SrCaMgH6 (P3m1)

This crystal was built from Sr2MgH6 (P-3m1) by making a 1 + 1 superlattice of Sr and Ca (0001) planes.

VASP relaxed the cell in HSE06, with PBE PAW potentials (H, Mg, Ca_sv, Sr_sv), a 520 eV cutoff, Gaussian smearing of 0.02 eV, 25% exact exchange screened at 0.2 1/Å, and energies, forces and stresses corrected to twice the k-points along each axis by r2SCAN's change. A copy was also relaxed with r2SCAN (VASP).

Computing times, on virtual CPUs of a shared Intel Xeon server
Method | k-points | One run
HSE06 (VASP) | 4×4×4 | not given
r2SCAN (VASP) | 6×6×6 | not given
LMBJ (VASP) | 6×6×6 | not given
rSCAN (GPAW) | 6×6×6 | 2.1 min on 2 CPUs
DD-RSH-CAM (VASP) | 4×3×3 | not given
RPA@r2SCAN (VASP) | n/a | not given
One run is the wall time to compute the 9-atom cell from scratch, at fixed geometry with those k-points, plus any analysis of its bands, orbitals and charges, which differs between methods. One run of DD-RSH-CAM (VASP) leaves out the run for its permittivity. Semilocal runs correct the energies, forces and stresses of HSE06 (VASP) for a coarse k-mesh, and a single run's time leaves them out. The RPA's time for a cell covers about twenty starts of its program, on the primitive cell and several k-meshes, which count as one run.

A machine-learned potential finds that this structure, once disturbed, distorts and gains at least 20 meV per atom. The HSE06 k-mesh is coarse, which can put its gap about 0.05 eV off.

data_SrCaMgH6
_symmetry_space_group_name_H-M 'P3m1'
_symmetry_Int_Tables_number 156
_cell_length_a 5.377
_cell_length_b 5.377
_cell_length_c 4.044
_cell_angle_alpha 90
_cell_angle_beta 90
_cell_angle_gamma 120
loop_
_atom_site_label
_atom_site_fract_x
_atom_site_fract_y
_atom_site_fract_z
H1 0.1811 0.3622 0.7623
H2 0.3562 0.1781 0.2397
Mg1 0 0 0.0041
Ca1 0.3333 0.6667 0.2545
Sr1 0.6667 0.3333 0.7352

At 0 K, PBEsol in the program VASP finds it unstable, with imaginary vibration at the zone centre (down to 410i cm⁻¹). The RPA's numerical error is about 5 meV per atom in a crystal with a clear gap and 15 in one without, or at times three times that, so it doesn't resolve smaller differences. In RPA@r2SCAN (VASP), at the HSE06 geometry, this crystal's formation energy from the elements is −0.487 eV/atom.

Method | Band gap (eV) | Formation energy (eV/atom) | Volume per atom (Å³) | Harmonic-mean electron mass (m_e)
HSE06 | 3.34 | −0.451 | 11.25 | 0.434
r2SCAN | 2.90 | −0.509 | 11.24 | 0.475

In HSE06 the gap is indirect. Local-orbital LDA in the program SIESTA disagrees on the formation energy, giving −0.658 eV/atom. All-electron LDA in the program FLEUR disagrees on the band gap, giving 2.03 eV.